Relaxed structures: SnGe2SeTe2

Films of SnGe2SeTe2 with (11-20) faces were cut to different thicknesses. Each has the bulk's composition, and bare surfaces. Indices refer to the conventional cell of the ordered crystal (P3m1). The in-plane lattice was held at the bulk's, and all atoms relaxed.

SnGe2SeTe2 (P3m1), relaxed in PBEsol (GPAW):
{"group": "P3m1", "cell": {"a": 4.161, "c": 10.421}, "sites": [["Ge", "1b", "1/3", "2/3", 0.3579], ["Ge", "1c", "2/3", "1/3", 0.6464], ["Se", "1a", 0, 0, 0.5214], ["Sn", "1a", 0, 0, 0.0009], ["Te", "1b", "1/3", "2/3", 0.8266], ["Te", "1c", "2/3", "1/3", 0.2098]]}

The (11-20) surface of SnGe2SeTe2 (P3m1), 4.2 Å film, relaxed in PBEsol (GPAW):
12
Lattice="10.4125 0 0 0 7.2078 0 0 0 15.1078" pbc="T T F"
Te 1.778 1.194 6.385
Te 8.344 6.084 6.463
Se 5.058 3.677 6.66
Ge 6.703 1.179 6.832
Sn 10.359 3.582 6.768
Ge 3.546 5.907 6.89
Ge 3.546 2.303 8.218
Ge 6.703 4.783 8.276
Sn 10.359 7.186 8.34
Se 5.058 0.073 8.448
Te 8.344 2.48 8.645
Te 1.778 4.798 8.722

The (11-20) surface of SnGe2SeTe2 (P3m1), 4.2 Å film, relaxed in LDA (CP2K):
12
Lattice="10.4698 0 0 0 7.1732 0 0 0 15.1078" pbc="T T F"
Te 1.756 1.199 6.39
Te 8.386 6.074 6.475
Se 5.073 3.689 6.697
Ge 6.762 1.163 6.827
Sn 10.43 3.55 6.77
Ge 3.577 5.844 6.9
Ge 3.577 2.258 8.208
Ge 6.762 4.75 8.281
Sn 10.43 7.137 8.338
Se 5.073 0.102 8.411
Te 8.386 2.488 8.632
Te 1.756 4.785 8.717

The (11-20) surface of SnGe2SeTe2 (P3m1), 6.3 Å film, relaxed in PBEsol (GPAW):
18
Lattice="10.4125 0 0 0 7.2078 0 0 0 17.2157" pbc="T T F"
Sn 0.073 3.484 6.44
Te 1.695 1.249 6.512
Te 8.258 6.169 6.507
Ge 6.783 1.029 6.841
Se 4.999 3.767 6.782
Ge 3.698 5.737 6.761
Se 5.025 0.015 8.608
Sn 10.266 0.067 8.608
Ge 3.383 2.423 8.608
Te 8.481 2.583 8.608
Te 1.701 4.818 8.608
Ge 6.67 4.885 8.608
Ge 6.783 1.029 10.374
Se 4.999 3.767 10.434
Ge 3.698 5.737 10.455
Te 1.695 1.249 10.703
Te 8.258 6.169 10.709
Sn 0.073 3.484 10.776

The (11-20) surface of SnGe2SeTe2 (P3m1), 6.3 Å film, relaxed in LDA (CP2K):
18
Lattice="10.4698 0 0 0 7.1732 0 0 0 17.2157" pbc="T T F"
Te 1.68 1.244 6.523
Sn 0.096 3.466 6.457
Te 8.284 6.147 6.515
Ge 6.821 1.023 6.845
Se 5.012 3.752 6.794
Ge 3.742 5.696 6.764
Se 5.063 0.029 8.608
Sn 10.311 0.06 8.608
Ge 3.408 2.401 8.608
Te 8.533 2.575 8.608
Te 1.718 4.81 8.608
Ge 6.713 4.855 8.608
Ge 6.821 1.023 10.371
Se 5.012 3.752 10.422
Ge 3.742 5.696 10.451
Te 1.68 1.244 10.693
Te 8.284 6.147 10.7
Sn 0.096 3.466 10.758

The (11-20) surface of SnGe2SeTe2 (P3m1), 8.4 Å film, relaxed in PBEsol (GPAW):
24
Lattice="10.4125 0 0 0 7.2078 0 0 0 19.3235" pbc="T T F"
Te 1.832 1.255 6.345
Te 8.227 6.066 6.392
Sn 10.408 3.553 6.635
Se 5.037 3.714 6.697
Ge 6.663 1.088 6.89
Ge 3.651 5.892 6.917
Sn 10.324 7.19 8.232
Ge 3.522 2.335 8.283
Ge 6.71 4.794 8.338
Se 5.047 0.055 8.623
Te 8.399 2.498 8.595
Te 1.754 4.807 8.663
Te 1.754 1.203 10.661
Se 5.047 3.659 10.701
Te 8.399 6.102 10.729
Ge 6.71 1.19 10.986
Ge 3.522 5.939 11.04
Sn 10.324 3.586 11.092
Ge 3.651 2.288 12.407
Ge 6.663 4.692 12.433
Se 5.037 0.11 12.627
Sn 10.408 7.157 12.689
Te 8.227 2.462 12.932
Te 1.832 4.859 12.978

The (11-20) surface of SnGe2SeTe2 (P3m1), 8.4 Å film, relaxed in LDA (CP2K):
24
Lattice="10.4698 0 0 0 7.1732 0 0 0 19.3235" pbc="T T F"
Te 1.823 1.26 6.366
Te 8.258 6.048 6.42
Sn 0.014 3.527 6.643
Se 5.053 3.71 6.733
Ge 6.712 1.076 6.902
Ge 3.682 5.843 6.936
Sn 10.391 7.148 8.235
Ge 3.557 2.305 8.29
Ge 6.756 4.753 8.348
Se 5.064 0.075 8.611
Te 8.449 2.496 8.587
Te 1.742 4.799 8.656
Te 1.742 1.212 10.667
Se 5.064 3.661 10.713
Te 8.449 6.082 10.737
Ge 6.756 1.167 10.976
Ge 3.557 5.892 11.033
Sn 10.391 3.562 11.088
Ge 3.682 2.256 12.387
Ge 6.712 4.663 12.422
Se 5.053 0.123 12.591
Sn 0.014 7.113 12.681
Te 8.258 2.462 12.904
Te 1.823 4.847 12.958
